Monoclinic YScC3N6 from first principles

YScC3N6 was built from Y2C3N6 (C2/m) by making a 2 + 2 superlattice of Y and Sc (100) planes.

VASP relaxed the cell in r2SCAN, with PBE PAW potentials (C, N, Sc_sv, Y_sv), a 520 eV cutoff, Gaussian smearing of 0.02 eV. That geometry also served for the hybrid HSE06 (VASP). A copy was also relaxed with PBEsol (VASP).

Computing times, on virtual CPUs of a shared Intel Xeon server
Method | k-points | One run
r2SCAN (VASP) | 6×4×2 | 3.8 min on 4 CPUs
PBEsol (VASP) | 6×4×2 | 3.3 min on 2 CPUs
HSE06 (VASP) | 3×2×1 | 4.8 min on 8 CPUs
One run is the wall time to compute the 22-atom cell from scratch, at fixed geometry with those k-points, plus any analysis of its bands, orbitals and charges, which differs between methods.

The formation energy's elemental references include diamond-cubic C. Optical values are for the mean permittivity over polarisations, from direct transitions, broadened by 0.1 eV or more, and lack excitons, local fields and phonons. They have a k-mesh of their own (8×6×4), which can leave them a few per cent off. The onset of absorption is not the band gap. In tests on known crystals, it was typically 23% too low in PBEsol and 8% too low in r2SCAN.

Band gap (eV): r2SCAN gives 2.41, HSE06 gives 3.28, PBEsol gives 2.04
Formation energy (eV/atom): r2SCAN gives −0.927, PBEsol gives −0.806
Volume per atom (Å³): r2SCAN gives 11.88, PBEsol gives 11.62
Onset of strong absorption (10 per μm), in eV: r2SCAN gives 3.56, PBEsol gives 3.22

In r2SCAN the gap is indirect; the valence edge is mainly N p.

At 0 K, the machine-learned potential PET-OMAD-S finds no imaginary vibration at the zone centre.

{"space_group": "P21/m (No. 11)", "abc_angstrom": [5.148, 3.663, 13.924], "angles": [90, 95.56, 90], "sites": [["C", "2e", 0.0041, 0.25, 0.2618], ["C", "2e", 0.0951, 0.75, 0.4249], ["C", "2e", 0.0928, 0.25, 0.9186], ["N", "2e", 0.2425, 0.25, 0.2742], ["N", "2e", 0.7649, 0.25, 0.2491], ["N", "2e", 0.662, 0.25, 0.5567], ["N", "2e", 0.6683, 0.75, 0.0603], ["N", "2e", 0.1399, 0.25, 0.5896], ["N", "2e", 0.1416, 0.75, 0.0995], ["Sc", "2e", 0.5687, 0.25, 0.3902], ["Y", "2e", 0.4342, 0.25, 0.1227]]}